Relaxed structures: CsKSb3

In CsKSb3, every Sb atom was replaced by P, As or Bi. Each began in the structure of CsKSb3, and the atoms and the lattice relaxed within its symmetry.

CsKSb3 (Fmmm), relaxed in PBEsol (VASP):
{"group": "Fmmm", "cell": {"a": 8.734, "b": 10.957, "c": 17.208}, "sites": [["Cs", "8f", 0.25, 0.25, 0.25], ["K", "8h", 0, 0.2272, 0], ["Sb", "8i", 0, 0, 0.1541], ["Sb", "16n", 0.2117, 0, 0.419]]}

CsKP3 (Fmmm), relaxed in PBEsol (VASP):
{"group": "Fmmm", "cell": {"a": 8.523, "b": 9.505, "c": 15.535}, "sites": [["Cs", "8f", 0.25, 0.25, 0.25], ["K", "8h", 0, 0.2335, 0.5], ["P", "8i", 0, 0, 0.1381], ["P", "16n", 0.22, 0, 0.0694]]}

CsKAs3 (Fmmm), relaxed in PBEsol (VASP):
{"group": "Fmmm", "cell": {"a": 8.637, "b": 10.029, "c": 16.156}, "sites": [["As", "8i", 0, 0, 0.1465], ["As", "16n", 0.2429, 0, 0.0743], ["Cs", "8f", 0.25, 0.25, 0.25], ["K", "8h", 0, 0.2497, 0]]}

CsKBi3 (Fmmm), relaxed in PBEsol (VASP):
{"group": "Fmmm", "cell": {"a": 8.858, "b": 11.451, "c": 16.882}, "sites": [["Bi", "8i", 0, 0, 0.1662], ["Bi", "16n", 0.1958, 0, 0.4127], ["Cs", "8f", 0.25, 0.25, 0.25], ["K", "8h", 0, 0.2174, 0]]}

CsKAs3 (Fmmm), held on the lattice of CsKSb3, relaxed in r2SCAN (VASP):
{"group": "Fmmm", "cell": {"a": 9.242, "b": 10.934, "c": 17.724}, "sites": [["As", "8i", 0, 0, 0.136], ["As", "16n", 0.2264, 0, 0.0681], ["Cs", "8f", 0.25, 0.25, 0.25], ["K", "8h", 0, 0.2412, 0]]}

CsKAs3 (Fmmm), held on the lattice of CsKSb3, relaxed in PBEsol (VASP):
{"group": "Fmmm", "cell": {"a": 8.77, "b": 10.923, "c": 17.244}, "sites": [["As", "8i", 0, 0, 0.1398], ["As", "16n", 0.2393, 0, 0.0702], ["Cs", "8f", 0.25, 0.25, 0.25], ["K", "8h", 0, 0.2379, 0]]}
